Relaxed structures: RuNi3N

Films of RuNi3N with (010) faces were cut to different thicknesses. Each has the bulk's composition, and bare surfaces. Indices refer to the conventional cell of the ordered crystal (C2/m). The in-plane lattice was held at the bulk's, and all atoms relaxed.

The (010) surface of RuNi3N (C2/m), 5.9 Å film, relaxed in PBE:
20
Lattice="4.2812 -0.0046 0 -0.5982 8.5272 0 0 0 18.7578" pbc="T T F"
N 0 0 6.7
Ni 2.858 0.977 6.659
Ni 0.825 7.545 6.659
Ni 0.744 1.188 7.902
N -0.299 4.264 7.884
Ni 2.939 7.334 7.902
Ru 2.858 2.797 8.18
Ru 0.825 5.725 8.18
Ni 0.817 3.435 9.218
Ni 2.866 5.088 9.218
Ni 3.165 0.824 9.54
Ni 0.518 7.699 9.54
Ru 1.124 1.462 10.578
Ru 2.559 7.061 10.578
N 0 0 10.874
Ni 3.238 3.071 10.856
Ni 0.445 5.452 10.856
Ni 1.124 3.282 12.099
N -0.299 4.264 12.057
Ni 2.559 5.241 12.099

The (010) surface of RuNi3N (C2/m), 8.9 Å film, relaxed in PBE:
30
Lattice="4.2812 -0.0046 0 -0.5982 8.5272 0 0 0 21.7198" pbc="T T F"
N 0 0 6.627
Ni 3.104 1.305 6.805
Ni 0.579 7.217 6.805
Ni 1.003 0.978 7.875
Ru 2.86 3.548 7.897
Ru 0.823 4.975 7.897
Ni 2.68 7.544 7.875
N 0 0 9.313
Ni 3.056 1.411 9.312
N -0.299 4.264 9.341
Ni 0.627 7.112 9.312
Ni 0.962 2.89 9.524
Ni 2.721 5.633 9.524
Ru 1.033 0.71 10.86
Ni 3.029 3.391 10.86
Ni 0.654 5.132 10.86
Ru 2.65 7.812 10.86
Ni 0.962 2.89 12.196
Ni 2.721 5.633 12.196
N 0 0 12.407
Ni 3.056 1.411 12.408
N -0.299 4.264 12.379
Ni 0.627 7.112 12.408
Ni 1.003 0.978 13.845
Ru 2.86 3.548 13.822
Ru 0.823 4.975 13.822
Ni 2.68 7.544 13.845
Ni 3.104 1.305 14.915
Ni 0.579 7.217 14.915
N 0 0 15.092

The (010) surface of RuNi3N (C2/m), 11.8 Å film, relaxed in PBE:
40
Lattice="4.2812 -0.0046 0 -0.5982 8.5272 0 0 0 24.6819" pbc="T T F"
N 0 0 6.628
Ni 3.09 1.293 6.804
Ni 0.593 7.23 6.804
Ni 0.988 0.975 7.88
Ru 2.843 3.525 7.904
Ru 0.84 4.998 7.904
Ni 2.695 7.547 7.88
N 0 0 9.349
Ni 3.033 1.383 9.315
N -0.299 4.264 9.299
Ni 0.65 7.139 9.315
Ni 0.937 2.878 9.505
Ni 2.746 5.645 9.505
Ni 2.996 3.366 10.836
Ni 0.687 5.156 10.836
Ru 1.028 0.724 10.891
Ru 2.654 7.799 10.891
Ni 0.95 2.879 12.241
N -0.299 4.264 12.199
Ni 2.733 5.643 12.241
Ni 3.033 1.38 12.441
Ni 0.65 7.143 12.441
N 0 0 12.483
Ni 0.986 0.893 13.845
Ru 2.954 3.535 13.79
Ru 0.729 4.987 13.79
Ni 2.697 7.63 13.845
Ni 3.045 1.381 15.177
Ni 0.638 7.142 15.177
N -0.299 4.264 15.333
N 0 0 15.383
Ni 0.95 2.876 15.367
Ni 2.733 5.647 15.367
Ru 1.139 0.734 16.778
Ni 2.994 3.284 16.802
Ni 0.689 5.239 16.802
Ru 2.544 7.788 16.778
Ni 0.893 2.966 17.878
Ni 2.79 5.556 17.878
N -0.299 4.264 18.054
